Relaxed structures: TiNi3Zn2

Films of TiNi3Zn2 with (110) faces were cut to different thicknesses. Each has the bulk's composition, and bare surfaces. The in-plane lattice was held at the bulk's, and all atoms relaxed.

The (110) surface of TiNi3Zn2 (P4/mmm), 3.8 Å film, relaxed in r2SCAN (VASP):
12
Lattice="9.5719 0 0 0 3.9021 0 0 0 14.9248" pbc="T T F"
Ti 0 1.951 6.329
Zn 3.126 1.951 6.391
Zn 6.446 1.951 6.391
Ni 1.463 0 6.656
Ni 8.109 0 6.656
Ni 4.786 0 6.766
Ni 4.786 1.951 8.159
Ni 1.463 1.951 8.269
Ni 8.109 1.951 8.269
Zn 3.126 0 8.534
Zn 6.446 0 8.534
Ti 0 0 8.595

The (110) surface of TiNi3Zn2 (P4/mmm), 3.8 Å film, relaxed in PBEsol (VASP):
12
Lattice="9.6939 0 0 0 3.8494 0 0 0 14.9248" pbc="T T F"
Ti 0 1.925 6.327
Zn 3.155 1.925 6.418
Zn 6.539 1.925 6.418
Ni 1.454 0 6.665
Ni 8.24 0 6.665
Ni 4.847 0 6.77
Ni 4.847 1.925 8.155
Ni 1.454 1.925 8.26
Ni 8.24 1.925 8.26
Zn 3.155 0 8.506
Zn 6.539 0 8.506
Ti 0 0 8.598

The (110) surface of TiNi3Zn2 (P4/mmm), 5.8 Å film, relaxed in r2SCAN (VASP):
18
Lattice="9.5719 0 0 0 3.9021 0 0 0 16.8496" pbc="T T F"
Ti 0 1.951 6.226
Zn 3.152 1.951 6.484
Zn 6.42 1.951 6.484
Ni 1.502 0 6.56
Ni 8.07 0 6.56
Ni 4.786 0 6.752
Ti 0 0 8.425
Zn 3.08 0 8.425
Zn 6.492 0 8.425
Ni 1.401 1.951 8.425
Ni 4.786 1.951 8.425
Ni 8.171 1.951 8.425
Ni 4.786 0 10.098
Ni 1.502 0 10.29
Ni 8.07 0 10.29
Zn 3.152 1.951 10.366
Zn 6.42 1.951 10.366
Ti 0 1.951 10.624

The (110) surface of TiNi3Zn2 (P4/mmm), 5.8 Å film, relaxed in PBEsol (VASP):
18
Lattice="9.6939 0 0 0 3.8494 0 0 0 16.8496" pbc="T T F"
Ti 0 1.925 6.249
Zn 3.193 1.925 6.497
Zn 6.501 1.925 6.497
Ni 1.523 0 6.587
Ni 8.171 0 6.587
Ni 4.847 0 6.765
Ti 0 0 8.425
Zn 3.127 0 8.425
Zn 6.567 0 8.425
Ni 1.411 1.925 8.425
Ni 4.847 1.925 8.425
Ni 8.283 1.925 8.425
Ni 4.847 0 10.084
Ni 1.523 0 10.263
Ni 8.171 0 10.263
Zn 3.193 1.925 10.352
Zn 6.501 1.925 10.352
Ti 0 1.925 10.601
